Relaxed structures: Ca2LaInN

In Ca2LaInN, every In atom was replaced by Al or Ga. Each began in the structure of Ca2LaInN, and the atoms and the lattice relaxed within its symmetry.

Ca2LaInN (P4/mmm), relaxed in PBEsol (our DFT code):
{"group": "P4/mmm", "cell": {"a": 4.905, "c": 5.024}, "sites": [["Ca", "2e", 0, 0.5, 0.5], ["In", "1c", 0.5, 0.5, 0], ["La", "1a", 0, 0, 0], ["N", "1b", 0, 0, 0.5]]}

Ca2LaInN (P4/mmm), relaxed in r2SCAN+SOC (our DFT code):
{"group": "P4/mmm", "cell": {"a": 4.988, "c": 5.039}, "sites": [["Ca", "2e", 0, 0.5, 0.5], ["In", "1c", 0.5, 0.5, 0], ["La", "1a", 0, 0, 0], ["N", "1b", 0, 0, 0.5]]}

Ca2LaInN (P4/mmm), relaxed in MS0 (VASP):
{"group": "P4/mmm", "cell": {"a": 5.032, "c": 4.984}, "sites": [["Ca", "2e", 0, 0.5, 0.5], ["In", "1c", 0.5, 0.5, 0], ["La", "1a", 0, 0, 0], ["N", "1b", 0, 0, 0.5]]}

Ca2LaInN (P4/mmm), relaxed in HSE06 (our DFT code):
{"group": "P4/mmm", "cell": {"a": 5.032, "c": 4.998}, "sites": [["Ca", "2e", 0, 0.5, 0.5], ["In", "1c", 0.5, 0.5, 0], ["La", "1a", 0, 0, 0], ["N", "1b", 0, 0, 0.5]]}

Ca2LaInN (P4/mmm), relaxed in HISS (our DFT code):
{"group": "P4/mmm", "cell": {"a": 5.027, "c": 5.001}, "sites": [["Ca", "2e", 0, 0.5, 0.5], ["In", "1c", 0.5, 0.5, 0], ["La", "1a", 0, 0, 0], ["N", "1b", 0, 0, 0.5]]}

Ca2LaInN (P4/mmm), relaxed in rev-vdW-DF2 (CP2K):
{"group": "P4/mmm", "cell": {"a": 4.949, "c": 5.11}, "sites": [["Ca", "2e", 0, 0.5, 0.5], ["In", "1c", 0.5, 0.5, 0], ["La", "1a", 0, 0, 0], ["N", "1b", 0, 0, 0.5]]}

Ca2LaAlN (P4/mmm), relaxed in MS0 (VASP):
{"group": "P4/mmm", "cell": {"a": 5.028, "c": 4.933}, "sites": [["Al", "1c", 0.5, 0.5, 0], ["Ca", "2e", 0, 0.5, 0.5], ["La", "1a", 0, 0, 0], ["N", "1b", 0, 0, 0.5]]}

Ca2LaAlN (P4/mmm), relaxed in HSE06 (our DFT code):
{"group": "P4/mmm", "cell": {"a": 4.963, "c": 5.004}, "sites": [["Al", "1c", 0.5, 0.5, 0], ["Ca", "2e", 0, 0.5, 0.5], ["La", "1a", 0, 0, 0], ["N", "1b", 0, 0, 0.5]]}

Ca2LaAlN (P4/mmm), relaxed in HISS (our DFT code):
{"group": "P4/mmm", "cell": {"a": 4.964, "c": 5.005}, "sites": [["Al", "1c", 0.5, 0.5, 0], ["Ca", "2e", 0, 0.5, 0.5], ["La", "1a", 0, 0, 0], ["N", "1b", 0, 0, 0.5]]}

Ca2LaAlN (P4/mmm), relaxed in rev-vdW-DF2 (CP2K):
{"group": "P4/mmm", "cell": {"a": 4.902, "c": 5.113}, "sites": [["Al", "1c", 0.5, 0.5, 0], ["Ca", "2e", 0, 0.5, 0.5], ["La", "1a", 0, 0, 0], ["N", "1b", 0, 0, 0.5]]}

Ca2LaGaN (P4/mmm), relaxed in PBEsol (our DFT code):
{"group": "P4/mmm", "cell": {"a": 4.789, "c": 5.024}, "sites": [["Ca", "2e", 0, 0.5, 0.5], ["Ga", "1c", 0.5, 0.5, 0], ["La", "1a", 0, 0, 0], ["N", "1b", 0, 0, 0.5]]}

Ca2LaGaN (P4/mmm), relaxed in r2SCAN+SOC (our DFT code):
{"group": "P4/mmm", "cell": {"a": 4.854, "c": 5.053}, "sites": [["Ca", "2e", 0, 0.5, 0.5], ["Ga", "1c", 0.5, 0.5, 0], ["La", "1a", 0, 0, 0], ["N", "1b", 0, 0, 0.5]]}

Ca2LaGaN (P4/mmm), relaxed in MS0 (VASP):
{"group": "P4/mmm", "cell": {"a": 4.899, "c": 5.013}, "sites": [["Ca", "2e", 0, 0.5, 0.5], ["Ga", "1c", 0.5, 0.5, 0], ["La", "1a", 0, 0, 0], ["N", "1b", 0, 0, 0.5]]}

Ca2LaGaN (P4/mmm), relaxed in HSE06 (our DFT code):
{"group": "P4/mmm", "cell": {"a": 4.901, "c": 5.018}, "sites": [["Ca", "2e", 0, 0.5, 0.5], ["Ga", "1c", 0.5, 0.5, 0], ["La", "1a", 0, 0, 0], ["N", "1b", 0, 0, 0.5]]}

Ca2LaGaN (P4/mmm), relaxed in HISS (our DFT code):
{"group": "P4/mmm", "cell": {"a": 4.899, "c": 5.018}, "sites": [["Ca", "2e", 0, 0.5, 0.5], ["Ga", "1c", 0.5, 0.5, 0], ["La", "1a", 0, 0, 0], ["N", "1b", 0, 0, 0.5]]}

Ca2LaGaN (P4/mmm), relaxed in rev-vdW-DF2 (CP2K):
{"group": "P4/mmm", "cell": {"a": 4.845, "c": 5.112}, "sites": [["Ca", "2e", 0, 0.5, 0.5], ["Ga", "1c", 0.5, 0.5, 0], ["La", "1a", 0, 0, 0], ["N", "1b", 0, 0, 0.5]]}

Ca2LaAlN (P4/mmm), held on the lattice of Ca2LaInN, relaxed in r2SCAN (our DFT code):
{"group": "P4/mmm", "cell": {"a": 4.989, "c": 5.04}, "sites": [["Al", "1c", 0.5, 0.5, 0], ["Ca", "2e", 0, 0.5, 0.5], ["La", "1a", 0, 0, 0], ["N", "1b", 0, 0, 0.5]]}

Ca2LaAlN (P4/mmm), held on the lattice of Ca2LaInN, relaxed in PBEsol (our DFT code):
{"group": "P4/mmm", "cell": {"a": 4.905, "c": 5.024}, "sites": [["Al", "1c", 0.5, 0.5, 0], ["Ca", "2e", 0, 0.5, 0.5], ["La", "1a", 0, 0, 0], ["N", "1b", 0, 0, 0.5]]}

Ca2LaAlN (P4/mmm), held on the lattice of Ca2LaInN, relaxed in r2SCAN+SOC (our DFT code):
{"group": "P4/mmm", "cell": {"a": 4.988, "c": 5.039}, "sites": [["Al", "1c", 0.5, 0.5, 0], ["Ca", "2e", 0, 0.5, 0.5], ["La", "1a", 0, 0, 0], ["N", "1b", 0, 0, 0.5]]}

Ca2LaAlN (P4/mmm), held on the lattice of Ca2LaInN, relaxed in MS0 (VASP):
{"group": "P4/mmm", "cell": {"a": 5.032, "c": 4.984}, "sites": [["Al", "1c", 0.5, 0.5, 0], ["Ca", "2e", 0, 0.5, 0.5], ["La", "1a", 0, 0, 0], ["N", "1b", 0, 0, 0.5]]}

Ca2LaAlN (P4/mmm), held on the lattice of Ca2LaInN, relaxed in HSE06 (our DFT code):
{"group": "P4/mmm", "cell": {"a": 5.032, "c": 4.998}, "sites": [["Al", "1c", 0.5, 0.5, 0], ["Ca", "2e", 0, 0.5, 0.5], ["La", "1a", 0, 0, 0], ["N", "1b", 0, 0, 0.5]]}

Ca2LaAlN (P4/mmm), held on the lattice of Ca2LaInN, relaxed in HISS (our DFT code):
{"group": "P4/mmm", "cell": {"a": 5.027, "c": 5.001}, "sites": [["Al", "1c", 0.5, 0.5, 0], ["Ca", "2e", 0, 0.5, 0.5], ["La", "1a", 0, 0, 0], ["N", "1b", 0, 0, 0.5]]}

Ca2LaAlN (P4/mmm), held on the lattice of Ca2LaInN, relaxed in rev-vdW-DF2 (CP2K):
{"group": "P4/mmm", "cell": {"a": 4.949, "c": 5.11}, "sites": [["Al", "1c", 0.5, 0.5, 0], ["Ca", "2e", 0, 0.5, 0.5], ["La", "1a", 0, 0, 0], ["N", "1b", 0, 0, 0.5]]}
